Tetragonal Ta4NbIr5 from first principles

The starting structure is a calculated one from the Alexandria database (agm003646893).

Our DFT code relaxed the cell in r2SCAN, with our DFT code's soft PAW datasets, plane waves to 500 eV, Gaussian smearing of 0.1 eV. That geometry also served for the hybrid HSE06 (our DFT code). A copy was also relaxed with PBEsol (our DFT code) and the machine-learned potential PET-OMat-S.

Computing times, on virtual CPUs of a shared AMD EPYC server
Method | k-points | One run
r2SCAN (our DFT code) | 12×12×2 | 97 s on 1 CPU
r2SCAN (VASP) | 12×12×2 | not given
PBEsol (our DFT code) | 12×12×2 | 48 s on 1 CPU
r2SCAN-L (VASP) | 12×12×2 | not given
r2SCAN+SOC (our DFT code) | 12×12×2 | 1.7 min on 2 CPUs
OFR2 (VASP) | 12×12×2 | not given
HSE06 (our DFT code) | 11×11×2 | 81 s on 8 CPUs
PET-OMat-S | n/a | under 1 s on 1 CPU
One run is the wall time to compute the 10-atom cell from scratch, at fixed geometry with those k-points, plus any analysis of its bands, orbitals and charges, which differs between methods.

HSE06 tends to make a metal's bands too wide and its moments too large, so a GGA is often nearer to measurement. The density of states is a broadened average over interpolated bands, and can be 20% or more from the value at the Fermi level itself.

The crystal is tetragonal (P4/mmm). Its primitive cell in fractional coordinates:
a, b, c = 2.867, 2.867, 19.265 Å; α, β, γ = 90°, 90°, 90°
Nb 0 0 0
Ta 0 0 0.2001
Ta 0 0 0.7999
Ta 0 0 0.4001
Ta 0 0 0.5999
Ir 0.5 0.5 0.5
Ir 0.5 0.5 0.1012
Ir 0.5 0.5 0.8988
Ir 0.5 0.5 0.3002
Ir 0.5 0.5 0.6998

Property | r2SCAN | HSE06 | PBEsol | PET-OMat-S
Formation energy (eV/atom) | −0.631 | n/a | −0.577 | −0.579
Volume per atom (Å³) | 15.83 | n/a | 15.60 | 16.15
Bulk modulus (GPa) | n/a | n/a | 295 | 257
Density of states at E_F (states/eV per atom) | 0.75 | 0.62 | 0.76 | n/a
Shear modulus (GPa) | n/a | n/a | 126 | 97
Debye temperature from elasticity (K) | n/a | n/a | 344 | 305
Highest phonon at Γ (cm⁻¹) | n/a | n/a | 221 | 202

It has no band gap in r2SCAN, and the states at the Fermi level are mainly Ta d and Ir d. It has none in HSE06 either.

At 0 K, PBEsol finds no imaginary vibration at the zone centre.